Relaxed structures: VP

Films of VP were cut with (10-10) or (11-20) faces. Each has the bulk's composition, and bare surfaces. The in-plane lattice was held at the bulk's, and all atoms relaxed.

The (10-10) surface of VP (P63/mmc), 10.9 Å film, spin-polarized, relaxed in PBE (Quantum ESPRESSO):
16
Lattice="3.1382 0 0 0 6.2645 0 0 0 22.9619" pbc="T T F"
P 0 4.698 6.435
V 1.569 3.214 7.489
V 1.569 6.182 7.489
P 0 1.566 8.238
P 1.569 4.698 9.262
V 0 0.021 10.132
V 0 3.111 10.132
P 1.569 1.566 11.04
P 0 4.698 11.921
V 1.569 3.153 12.829
V 1.569 6.244 12.829
P 0 1.566 13.7
P 1.569 4.698 14.723
V 0 0.082 15.473
V 0 3.05 15.473
P 1.569 1.566 16.527

The (10-10) surface of VP (P63/mmc), 10.9 Å film, spin-polarized, relaxed in LDA (SIESTA) (doubtful):
16
Lattice="3.0678 0 0 0 6.2424 0 0 0 22.9619" pbc="T T F"
P 0 4.682 6.588
V 1.534 3.197 7.581
V 1.534 6.167 7.581
P 0 1.561 8.309
P 1.534 4.682 9.305
V 0 0.021 10.16
V 0 3.1 10.16
P 1.534 1.561 11.052
P 0 4.682 11.91
V 1.534 3.142 12.802
V 1.534 6.221 12.802
P 0 1.561 13.657
P 1.534 4.682 14.653
V 0 0.076 15.381
V 0 3.046 15.381
P 1.534 1.561 16.374

The (11-20) surface of VP (P63/mmc), 11.0 Å film, relaxed in PBE (Quantum ESPRESSO):
28
Lattice="6.2645 0 0 0 5.4355 0 0 0 22.4115" pbc="T T F"
P 1.566 1.027 6.397
P 4.698 4.409 6.397
V 0 2.718 6.768
V 3.132 2.718 6.768
V 0 0 7.988
V 3.132 0 7.988
P 4.698 1.777 8.098
P 1.566 3.659 8.098
P 1.566 0.887 9.611
P 4.698 4.548 9.611
V 0 2.718 9.652
V 3.132 2.718 9.652
V 0 0 11.206
V 3.132 0 11.206
P 4.698 1.805 11.206
P 1.566 3.63 11.206
P 1.566 0.887 12.8
V 0 2.718 12.759
V 3.132 2.718 12.759
P 4.698 4.548 12.8
P 4.698 1.777 14.313
P 1.566 3.659 14.313
V 0 0 14.423
V 3.132 0 14.423
V 0 2.718 15.644
V 3.132 2.718 15.644
P 1.566 1.027 16.014
P 4.698 4.409 16.014

The (11-20) surface of VP (P63/mmc), 11.0 Å film, relaxed in LDA (SIESTA):
28
Lattice="6.2424 0 0 0 5.3136 0 0 0 22.4115" pbc="T T F"
P 1.561 0.988 6.51
P 4.682 4.325 6.51
V 0 2.657 6.839
V 3.121 2.657 6.839
V 0 0 8.066
V 3.121 0 8.066
P 4.682 1.744 8.157
P 1.561 3.569 8.157
P 1.561 0.869 9.649
P 4.682 4.445 9.649
V 0 2.657 9.687
V 3.121 2.657 9.687
V 0 0 11.206
V 3.121 0 11.206
P 4.682 1.767 11.206
P 1.561 3.547 11.206
V 0 2.657 12.725
V 3.121 2.657 12.725
P 1.561 0.869 12.763
P 4.682 4.445 12.763
V 0 0 14.345
V 3.121 0 14.345
P 4.682 1.744 14.255
P 1.561 3.569 14.255
V 0 2.657 15.573
V 3.121 2.657 15.573
P 1.561 0.988 15.901
P 4.682 4.325 15.901
